Relaxed structures: HfTiNb2N4

A uniaxial stress strained HfTiNb2N4 along [001]. Positive strain is tensile. Indices refer to the conventional cell of the ordered crystal (P2/m). The atoms and the rest of the lattice relaxed, so that the only stress is the imposed one.

HfTiNb2N4 (P2/m), unstable to distortion according to a learned potential, relaxed in LAK (VASP):
{"group": "P2/m", "cell": {"a": 5.407, "b": 3.121, "c": 5.489, "beta": 109.15}, "sites": [["Hf", "1f", 0, 0.5, 0.5], ["N", "2m", 0.2511, 0, 0.7361], ["N", "2n", 0.2612, 0.5, 0.2664], ["Nb", "1a", 0, 0, 0], ["Nb", "1e", 0.5, 0.5, 0], ["Ti", "1g", 0.5, 0, 0.5]]}

HfTiNb2N4 (P2/m), unstable to distortion according to a learned potential, relaxed in rev-vdW-DF2 (CP2K):
{"group": "P2/m", "cell": {"a": 5.356, "b": 3.095, "c": 5.426, "beta": 109.25}, "sites": [["Hf", "1f", 0, 0.5, 0.5], ["N", "2m", 0.2514, 0, 0.7392], ["N", "2n", 0.2595, 0.5, 0.2632], ["Nb", "1a", 0, 0, 0], ["Nb", "1e", 0.5, 0.5, 0], ["Ti", "1g", 0.5, 0, 0.5]]}

HfTiNb2N4 (P2/m), -1% uniaxial strain along [001], relaxed in PBEsol (VASP):
{"group": "P2/m", "cell": {"a": 5.329, "b": 3.086, "c": 5.353, "beta": 109.27}, "sites": [["Hf", "1e", 0.5, 0.5, 0], ["N", "2m", 0.257, 0, 0.7458], ["N", "2n", 0.2603, 0.5, 0.2598], ["Nb", "1a", 0, 0, 0], ["Nb", "1f", 0, 0.5, 0.5], ["Ti", "1g", 0.5, 0, 0.5]]}

HfTiNb2N4 (P2/m), -1% uniaxial strain along [001], relaxed in LAK (VASP):
{"group": "P2/m", "cell": {"a": 5.425, "b": 3.127, "c": 5.434, "beta": 109.09}, "sites": [["Hf", "1f", 0, 0.5, 0.5], ["N", "2m", 0.2514, 0, 0.7367], ["N", "2n", 0.2613, 0.5, 0.2658], ["Nb", "1a", 0, 0, 0], ["Nb", "1e", 0.5, 0.5, 0], ["Ti", "1g", 0.5, 0, 0.5]]}

HfTiNb2N4 (P2/m), -0.5% uniaxial strain along [001], relaxed in PBEsol (VASP):
{"group": "P2/m", "cell": {"a": 5.344, "b": 3.083, "c": 5.356, "beta": 109.28}, "sites": [["Hf", "1f", 0, 0.5, 0.5], ["N", "2m", 0.2541, 0, 0.7429], ["N", "2n", 0.2598, 0.5, 0.2604], ["Nb", "1a", 0, 0, 0], ["Nb", "1e", 0.5, 0.5, 0], ["Ti", "1g", 0.5, 0, 0.5]]}

HfTiNb2N4 (P2/m), -0.5% uniaxial strain along [001], relaxed in LAK (VASP):
{"group": "P2/m", "cell": {"a": 5.417, "b": 3.123, "c": 5.462, "beta": 109.11}, "sites": [["Hf", "1f", 0, 0.5, 0.5], ["N", "2m", 0.2512, 0, 0.7364], ["N", "2n", 0.2612, 0.5, 0.2661], ["Nb", "1a", 0, 0, 0], ["Nb", "1e", 0.5, 0.5, 0], ["Ti", "1g", 0.5, 0, 0.5]]}

HfTiNb2N4 (P2/m), +0.5% uniaxial strain along [001], relaxed in PBEsol (VASP):
{"group": "P2/m", "cell": {"a": 5.325, "b": 3.076, "c": 5.409, "beta": 109.32}, "sites": [["Hf", "1f", 0, 0.5, 0.5], ["N", "2m", 0.2538, 0, 0.7428], ["N", "2n", 0.2597, 0.5, 0.2607], ["Nb", "1a", 0, 0, 0], ["Nb", "1e", 0.5, 0.5, 0], ["Ti", "1g", 0.5, 0, 0.5]]}

HfTiNb2N4 (P2/m), +0.5% uniaxial strain along [001], relaxed in LAK (VASP):
{"group": "P2/m", "cell": {"a": 5.4, "b": 3.117, "c": 5.517, "beta": 109.16}, "sites": [["Hf", "1f", 0, 0.5, 0.5], ["N", "2m", 0.2509, 0, 0.7358], ["N", "2n", 0.2611, 0.5, 0.2667], ["Nb", "1a", 0, 0, 0], ["Nb", "1e", 0.5, 0.5, 0], ["Ti", "1g", 0.5, 0, 0.5]]}

HfTiNb2N4 (P2/m), +1% uniaxial strain along [001], relaxed in PBEsol (VASP):
{"group": "P2/m", "cell": {"a": 5.316, "b": 3.073, "c": 5.436, "beta": 109.36}, "sites": [["Hf", "1f", 0, 0.5, 0.5], ["N", "2m", 0.2537, 0, 0.7428], ["N", "2n", 0.2596, 0.5, 0.2608], ["Nb", "1a", 0, 0, 0], ["Nb", "1e", 0.5, 0.5, 0], ["Ti", "1g", 0.5, 0, 0.5]]}

HfTiNb2N4 (P2/m), +1% uniaxial strain along [001], relaxed in LAK (VASP):
{"group": "P2/m", "cell": {"a": 5.392, "b": 3.113, "c": 5.544, "beta": 109.19}, "sites": [["Hf", "1f", 0, 0.5, 0.5], ["N", "2m", 0.2508, 0, 0.7356], ["N", "2n", 0.2611, 0.5, 0.267], ["Nb", "1a", 0, 0, 0], ["Nb", "1e", 0.5, 0.5, 0], ["Ti", "1g", 0.5, 0, 0.5]]}

HfTiNb2N4 (P2/m), +1% uniaxial strain along [001], relaxed in rev-vdW-DF2 (CP2K):
{"group": "P2/m", "cell": {"a": 5.338, "b": 3.089, "c": 5.48, "beta": 109.32}, "sites": [["Hf", "1f", 0, 0.5, 0.5], ["N", "2m", 0.2512, 0, 0.7389], ["N", "2n", 0.2594, 0.5, 0.2635], ["Nb", "1a", 0, 0, 0], ["Nb", "1e", 0.5, 0.5, 0], ["Ti", "1g", 0.5, 0, 0.5]]}

HfTiNb2N4 (P2/m), +1% uniaxial strain along [001], other dimensions held, relaxed in PBEsol (VASP):
{"group": "P2/m", "cell": {"a": 5.341, "b": 3.079, "c": 5.436, "beta": 109.48}, "sites": [["Hf", "1f", 0, 0.5, 0.5], ["N", "2m", 0.2536, 0, 0.7429], ["N", "2n", 0.2595, 0.5, 0.2607], ["Nb", "1a", 0, 0, 0], ["Nb", "1e", 0.5, 0.5, 0], ["Ti", "1g", 0.5, 0, 0.5]]}

HfTiNb2N4 (P2/m), +1% uniaxial strain along [001], other dimensions held, relaxed in LAK (VASP):
{"group": "P2/m", "cell": {"a": 5.413, "b": 3.12, "c": 5.544, "beta": 109.33}, "sites": [["Hf", "1f", 0, 0.5, 0.5], ["N", "2m", 0.2507, 0, 0.7357], ["N", "2n", 0.261, 0.5, 0.2669], ["Nb", "1a", 0, 0, 0], ["Nb", "1e", 0.5, 0.5, 0], ["Ti", "1g", 0.5, 0, 0.5]]}
